Relaxed structures: YAlSi

Films of YAlSi with (100) faces were cut to different thicknesses. Each has the bulk's composition, and bare surfaces. The in-plane lattice was held at the bulk's, and all atoms relaxed.

YAlSi (Cmcm), relaxed in PBEsol (GPAW):
{"group": "Cmcm", "cell": {"a": 3.978, "b": 10.193, "c": 5.671}, "sites": [["Al", "4a", 0, 0, 0], ["Si", "4c", 0, 0.4009, 0.25], ["Y", "4c", 0, 0.3046, 0.75]]}

The (100) surface of YAlSi (Cmcm), 4.0 Å film, relaxed in PBEsol (GPAW):
12
Lattice="10.1926 0 0 0 5.6712 0 0 0 14.9889" pbc="T T F"
Al 5.096 0 6.525
Y 8.247 1.418 6.49
Al 5.096 2.836 6.525
Y 1.946 4.253 6.49
Si 1.027 1.418 6.611
Si 9.165 4.253 6.611
Si 6.124 1.418 8.378
Si 4.069 4.253 8.378
Al 0 0 8.464
Y 3.151 1.418 8.498
Al 0 2.836 8.464
Y 7.042 4.253 8.498

The (100) surface of YAlSi (Cmcm), 6.0 Å film, relaxed in PBEsol (GPAW):
18
Lattice="10.1926 0 0 0 5.6712 0 0 0 16.9778" pbc="T T F"
Y 8.296 1.418 6.426
Y 1.897 4.253 6.426
Si 0.947 1.418 6.493
Si 9.246 4.253 6.493
Al 5.096 0 6.629
Al 5.096 2.836 6.629
Al 0 0 8.489
Y 3.002 1.418 8.489
Si 6.244 1.418 8.489
Al 0 2.836 8.489
Si 3.949 4.253 8.489
Y 7.191 4.253 8.489
Al 5.096 0 10.349
Al 5.096 2.836 10.349
Si 0.947 1.418 10.484
Si 9.246 4.253 10.484
Y 8.296 1.418 10.551
Y 1.897 4.253 10.551

The (100) surface of YAlSi (Cmcm), 8.0 Å film, relaxed in PBEsol (GPAW):
24
Lattice="10.1926 0 0 0 5.6712 0 0 0 18.9668" pbc="T T F"
Al 5.096 0 6.505
Si 0.932 1.418 6.529
Y 8.255 1.418 6.466
Al 5.096 2.836 6.505
Y 1.938 4.253 6.466
Si 9.26 4.253 6.529
Y 3.045 1.418 8.449
Si 6.136 1.418 8.421
Si 4.057 4.253 8.421
Y 7.148 4.253 8.449
Al 0 0 8.503
Al 0 2.836 8.503
Al 5.096 0 10.463
Si 1.039 1.418 10.545
Y 8.141 1.418 10.518
Al 5.096 2.836 10.463
Y 2.052 4.253 10.518
Si 9.153 4.253 10.545
Si 6.028 1.418 12.438
Si 4.164 4.253 12.438
Al 0 0 12.462
Y 3.158 1.418 12.501
Al 0 2.836 12.462
Y 7.034 4.253 12.501
